Relaxed structures from a DFT study of Li on Mg's site in MgO (Fm-3m)

They can include metastable forms, forms that only their symmetry keeps from distorting, and reference structures, such as a clean host or a free molecule. Many lattices were held, and may come from another functional.

A supercell with the defect (1 Li, 31 Mg and 32 O atoms, charge -1), relaxed in r2SCAN:
64
Lattice="0 8.3859 0 -8.3859 0 0 0 0 8.3859" pbc="T T T"
O -6.235 0 0
Mg -4.192 0 0
O -2.15 0 0
Li 0 0 0
Mg -6.317 2.068 0
O -4.193 2.107 0
Mg -2.068 2.068 0
O 0 2.15 0
O -6.279 4.193 0
Mg -4.193 4.193 0
O -2.107 4.193 0
Mg 0 4.193 0
O 0 6.235 0
Mg -6.317 6.317 0
O -4.193 6.279 0
Mg -2.068 6.317 0
Mg -6.317 0 2.069
O -4.193 0 2.107
Mg -2.068 0 2.069
O -6.287 2.099 2.099
Mg -4.193 2.089 2.09
O -2.099 2.099 2.099
Mg 0 2.068 2.069
Mg -6.296 4.192 2.09
O -4.193 4.193 2.101
Mg -2.089 4.193 2.09
O 0 4.193 2.107
O -6.287 6.287 2.099
Mg -4.193 6.296 2.09
O -2.099 6.287 2.099
Mg 0 6.317 2.068
O 0 0 2.151
O -6.279 0 4.193
Mg -4.193 0 4.193
O -2.107 0 4.193
Mg 0 0 4.193
Mg -6.296 2.089 4.193
O -4.193 2.101 4.193
Mg -2.089 2.089 4.193
O 0 2.107 4.193
O -6.285 4.193 4.193
Mg -4.193 4.193 4.193
O -2.101 4.193 4.193
Mg 0 4.193 4.193
Mg -6.296 6.296 4.193
O -4.193 6.285 4.193
Mg -2.089 6.296 4.193
O 0 6.279 4.193
O 0 0 6.235
Mg -6.317 0 6.317
O -4.193 0 6.279
Mg -2.068 0 6.317
O -6.287 2.099 6.287
Mg -4.193 2.09 6.296
O -2.099 2.099 6.287
Mg 0 2.068 6.317
Mg -6.296 4.193 6.296
O -4.193 4.193 6.285
Mg -2.089 4.193 6.296
O 0 4.193 6.279
O -6.287 6.287 6.287
Mg -4.193 6.296 6.296
O -2.099 6.287 6.287
Mg 0 6.317 6.318

A supercell with the defect (1 Li, 107 Mg and 108 O atoms, charge -1), relaxed in r2SCAN:
216
Lattice="0 12.5789 0 -12.5789 0 0 0 0 12.5789" pbc="T T T"
O -10.425 0 0
Mg -8.389 0 0
O -6.289 0 0
Mg -4.19 0 0
O -2.154 0 0
Li 0 0 0
Mg -10.514 2.064 0
O -8.378 2.103 0
Mg -6.289 2.097 0
O -4.2 2.103 0
Mg -2.065 2.064 0
O 0 2.154 0
O -10.475 4.2 0
Mg -8.391 4.187 0
O -6.289 4.196 0
Mg -4.187 4.187 0
O -2.103 4.2 0
Mg 0 4.19 0
Mg -10.482 6.289 0
O -8.383 6.289 0
Mg -6.289 6.289 0
O -4.196 6.289 0
Mg -2.097 6.289 0
O 0 6.289 0
O -10.475 8.378 0
Mg -8.391 8.391 0
O -6.289 8.383 0
Mg -4.187 8.391 0
O -2.103 8.378 0
Mg 0 8.389 0
O 0 10.425 0
Mg -10.514 10.514 0
O -8.378 10.475 0
Mg -6.289 10.482 0
O -4.2 10.475 0
Mg -2.065 10.514 0
Mg -10.514 0 2.065
O -8.378 0 2.103
Mg -6.289 0 2.097
O -4.2 0 2.103
Mg -2.064 0 2.065
O -10.479 2.099 2.099
Mg -8.392 2.091 2.091
O -6.289 2.098 2.098
Mg -4.187 2.091 2.091
O -2.099 2.099 2.099
Mg 0 2.064 2.064
Mg -10.488 4.187 2.091
O -8.385 4.194 2.098
Mg -6.289 4.191 2.095
O -4.194 4.194 2.098
Mg -2.091 4.187 2.091
O 0 4.2 2.103
O -10.48 6.289 2.098
Mg -8.388 6.289 2.095
O -6.289 6.289 2.098
Mg -4.191 6.289 2.095
O -2.098 6.289 2.098
Mg 0 6.289 2.097
Mg -10.488 8.392 2.091
O -8.385 8.384 2.099
Mg -6.289 8.388 2.095
O -4.194 8.385 2.099
Mg -2.091 8.392 2.091
O 0 8.378 2.103
O -10.479 10.479 2.099
Mg -8.392 10.487 2.091
O -6.289 10.48 2.098
Mg -4.187 10.488 2.091
O -2.099 10.479 2.099
Mg 0 10.514 2.065
O 0 0 2.154
O -10.475 0 4.2
Mg -8.391 0 4.187
O -6.289 0 4.196
Mg -4.187 0 4.187
O -2.103 0 4.2
Mg 0 0 4.19
Mg -10.488 2.091 4.187
O -8.385 2.098 4.194
Mg -6.289 2.095 4.191
O -4.194 2.098 4.194
Mg -2.091 2.091 4.187
O 0 2.103 4.2
O -10.48 4.194 4.194
Mg -8.388 4.191 4.191
O -6.289 4.194 4.194
Mg -4.191 4.191 4.191
O -2.099 4.194 4.194
Mg 0 4.187 4.187
Mg -10.484 6.289 4.191
O -8.385 6.289 4.194
Mg -6.289 6.289 4.192
O -4.194 6.289 4.194
Mg -2.095 6.289 4.191
O 0 6.289 4.196
O -10.48 8.384 4.194
Mg -8.388 8.388 4.191
O -6.289 8.385 4.194
Mg -4.191 8.388 4.191
O -2.098 8.384 4.194
Mg 0 8.391 4.187
Mg -10.488 10.487 4.187
O -8.385 10.48 4.194
Mg -6.289 10.484 4.191
O -4.194 10.48 4.194
Mg -2.091 10.488 4.187
O 0 10.475 4.2
Mg -10.482 0 6.289
O -8.383 0 6.289
Mg -6.289 0 6.289
O -4.196 0 6.289
Mg -2.097 0 6.289
O 0 0 6.289
O -10.48 2.098 6.289
Mg -8.388 2.095 6.289
O -6.289 2.098 6.289
Mg -4.191 2.095 6.289
O -2.098 2.098 6.289
Mg 0 2.097 6.289
Mg -10.484 4.191 6.289
O -8.385 4.194 6.289
Mg -6.289 4.192 6.289
O -4.194 4.194 6.289
Mg -2.095 4.191 6.289
O 0 4.196 6.289
O -10.481 6.289 6.289
Mg -8.387 6.289 6.289
O -6.289 6.289 6.289
Mg -4.192 6.289 6.289
O -2.098 6.289 6.289
Mg 0 6.289 6.289
Mg -10.484 8.388 6.29
O -8.385 8.385 6.289
Mg -6.289 8.387 6.289
O -4.194 8.385 6.289
Mg -2.095 8.388 6.29
O 0 8.383 6.289
O -10.48 10.48 6.289
Mg -8.388 10.484 6.289
O -6.289 10.481 6.289
Mg -4.191 10.484 6.289
O -2.098 10.48 6.289
Mg 0 10.482 6.289
O -10.475 0 8.379
Mg -8.391 0 8.391
O -6.289 0 8.383
Mg -4.187 0 8.391
O -2.103 0 8.379
Mg 0 0 8.389
Mg -10.488 2.091 8.392
O -8.385 2.098 8.385
Mg -6.289 2.095 8.388
O -4.194 2.099 8.385
Mg -2.091 2.091 8.392
O 0 2.103 8.379
O -10.48 4.194 8.385
Mg -8.388 4.191 8.388
O -6.289 4.194 8.385
Mg -4.191 4.191 8.388
O -2.099 4.194 8.385
Mg 0 4.187 8.391
Mg -10.484 6.289 8.388
O -8.385 6.289 8.385
Mg -6.289 6.289 8.387
O -4.194 6.289 8.385
Mg -2.095 6.289 8.388
O 0 6.289 8.383
O -10.48 8.385 8.385
Mg -8.388 8.388 8.388
O -6.289 8.385 8.385
Mg -4.191 8.388 8.388
O -2.098 8.385 8.385
Mg 0 8.391 8.392
Mg -10.488 10.488 8.392
O -8.385 10.48 8.385
Mg -6.289 10.484 8.388
O -4.194 10.48 8.385
Mg -2.091 10.488 8.392
O 0 10.475 8.379
O 0 0 10.425
Mg -10.514 0 10.514
O -8.378 0 10.475
Mg -6.289 0 10.482
O -4.2 0 10.475
Mg -2.064 0 10.514
O -10.479 2.099 10.479
Mg -8.392 2.091 10.488
O -6.289 2.098 10.48
Mg -4.187 2.091 10.488
O -2.099 2.099 10.479
Mg 0 2.064 10.514
Mg -10.488 4.187 10.488
O -8.385 4.194 10.48
Mg -6.289 4.191 10.484
O -4.194 4.194 10.48
Mg -2.091 4.187 10.488
O 0 4.2 10.475
O -10.48 6.289 10.48
Mg -8.388 6.289 10.484
O -6.289 6.289 10.481
Mg -4.191 6.289 10.484
O -2.098 6.289 10.48
Mg 0 6.289 10.482
Mg -10.488 8.392 10.488
O -8.385 8.385 10.48
Mg -6.289 8.388 10.484
O -4.194 8.385 10.48
Mg -2.091 8.392 10.488
O 0 8.379 10.475
O -10.479 10.479 10.48
Mg -8.392 10.488 10.488
O -6.289 10.48 10.48
Mg -4.187 10.488 10.488
O -2.099 10.479 10.48
Mg 0 10.514 10.515

A supercell with the defect (1 Li, 31 Mg and 32 O atoms, charge -1), relaxed in HSE06 with r2SCAN's correction to the forces for the k-mesh:
64
Lattice="0 8.3936 0 -8.3936 0 0 0 0 8.3936" pbc="T T T"
O -6.24 0 0
Mg -4.196 0 0
O -2.153 0 0
Li 0 0 0
Mg -6.323 2.07 0
O -4.196 2.109 0
Mg -2.07 2.07 0
O 0 2.153 0
O -6.284 4.196 0
Mg -4.196 4.196 0
O -2.109 4.196 0
Mg 0 4.196 0
O 0 6.241 0
Mg -6.323 6.323 0
O -4.196 6.284 0
Mg -2.07 6.323 0
Mg -6.323 0 2.07
O -4.196 0 2.109
Mg -2.07 0 2.07
O -6.293 2.1 2.101
Mg -4.196 2.091 2.092
O -2.1 2.1 2.101
Mg 0 2.07 2.07
Mg -6.302 4.196 2.092
O -4.196 4.196 2.103
Mg -2.091 4.196 2.092
O 0 4.196 2.109
O -6.293 6.293 2.101
Mg -4.196 6.302 2.092
O -2.1 6.293 2.101
Mg 0 6.323 2.07
O 0 0 2.153
O -6.284 0 4.197
Mg -4.196 0 4.197
O -2.109 0 4.197
Mg 0 0 4.197
Mg -6.302 2.091 4.197
O -4.196 2.103 4.197
Mg -2.091 2.091 4.197
O 0 2.109 4.197
O -6.29 4.196 4.197
Mg -4.196 4.196 4.197
O -2.103 4.196 4.197
Mg 0 4.196 4.197
Mg -6.302 6.302 4.197
O -4.196 6.29 4.197
Mg -2.091 6.302 4.197
O 0 6.284 4.197
O 0 0 6.241
Mg -6.323 0 6.323
O -4.196 0 6.285
Mg -2.07 0 6.323
O -6.293 2.1 6.293
Mg -4.196 2.091 6.302
O -2.1 2.1 6.293
Mg 0 2.07 6.323
Mg -6.302 4.196 6.302
O -4.196 4.196 6.291
Mg -2.091 4.196 6.302
O 0 4.196 6.285
O -6.293 6.293 6.293
Mg -4.196 6.302 6.302
O -2.1 6.293 6.293
Mg 0 6.323 6.323

A supercell with the defect (1 Li, 31 Mg and 32 O atoms, charge -1), relaxed in PBEsol with r2SCAN's correction to the forces for the k-mesh:
64
Lattice="0 8.4158 0 -8.4158 0 0 0 0 8.4158" pbc="T T T"
O -6.258 0 0
Mg -4.207 0 0
O -2.157 0 0
Li 0 0 0
Mg -6.34 2.075 0
O -4.207 2.114 0
Mg -2.075 2.075 0
O 0 2.157 0
O -6.301 4.208 0
Mg -4.208 4.208 0
O -2.114 4.208 0
Mg 0 4.208 0
Mg -6.34 6.34 0
O -4.208 6.301 0
Mg -2.075 6.34 0
O 0 6.259 0
Mg -6.34 0 2.076
O -4.208 0 2.114
Mg -2.075 0 2.076
O -6.309 2.106 2.106
Mg -4.208 2.097 2.097
O -2.106 2.106 2.106
Mg 0 2.075 2.076
Mg -6.318 4.208 2.097
O -4.208 4.208 2.108
Mg -2.097 4.208 2.097
O 0 4.207 2.114
O -6.309 6.309 2.106
Mg -4.208 6.318 2.097
O -2.106 6.309 2.106
Mg 0 6.34 2.076
O 0 0 2.157
O -6.301 0 4.208
Mg -4.208 0 4.208
O -2.114 0 4.208
Mg 0 0 4.208
Mg -6.318 2.097 4.208
O -4.208 2.108 4.208
Mg -2.097 2.097 4.208
O 0 2.114 4.208
O -6.307 4.208 4.208
Mg -4.208 4.208 4.208
O -2.108 4.208 4.208
Mg 0 4.208 4.208
Mg -6.318 6.318 4.208
O -4.208 6.307 4.208
Mg -2.097 6.318 4.208
O 0 6.301 4.208
Mg -6.34 0 6.34
O -4.208 0 6.301
Mg -2.075 0 6.34
O 0 0 6.259
O -6.309 2.106 6.309
Mg -4.208 2.097 6.319
O -2.106 2.106 6.309
Mg 0 2.075 6.34
Mg -6.318 4.208 6.319
O -4.208 4.208 6.307
Mg -2.097 4.208 6.319
O 0 4.208 6.301
O -6.309 6.309 6.309
Mg -4.208 6.318 6.319
O -2.106 6.309 6.309
Mg 0 6.34 6.34
